Relaxed structures: Ti

Biaxial strain was applied to pure Ti in the (0001) plane. Positive strain is tensile. The atoms and the rest of the lattice relaxed, so that the only stress is the imposed one.

Ti (P63/mmc), +2.4% biaxial strain in the (0001) plane, relaxed in PBEsol (VASP):
{"group": "P6_3/mmc", "cell": {"a": 2.966, "c": 4.493}, "sites": [["Ti", "2c", "1/3", "2/3", 0.25]]}

Ti (P63/mmc), +2.4% biaxial strain in the (0001) plane, other dimensions held, relaxed in PBEsol (VASP):
{"group": "P6_3/mmc", "cell": {"a": 2.966, "c": 4.578}, "sites": [["Ti", "2c", "1/3", "2/3", 0.25]]}
